Relaxed structures: NaLaIn2I6

In NaLaIn2I6, every I atom was replaced by Cl or Br. Each began in the structure of NaLaIn2I6, and the atoms and the lattice relaxed within its symmetry.

NaLaIn2I6 (R3), relaxed in r2SCAN:
{"group": "R3", "cell": {"a": 8.544, "c": 21.596}, "sites": [["I", "9b", 0.0623, 0.7068, 0.071], ["I", "9b", 0.0662, 0.3428, 0.573], ["In", "3a", 0, 0, 0.293], ["In", "3a", 0, 0, 0.7981], ["La", "3a", 0, 0, 0.4961], ["Na", "3a", 0, 0, 0.001]]}

NaLaIn2Br6 (R3), relaxed in PBEsol:
{"group": "R3", "cell": {"a": 7.92, "c": 19.636}, "sites": [["Br", "9b", 0.015, 0.4083, 0.7599], ["Br", "9b", 0.0288, 0.6237, 0.2619], ["In", "3a", 0, 0, 0.207], ["In", "3a", 0, 0, 0.7117], ["La", "3a", 0, 0, 0.5002], ["Na", "3a", 0, 0, 0.9954]]}
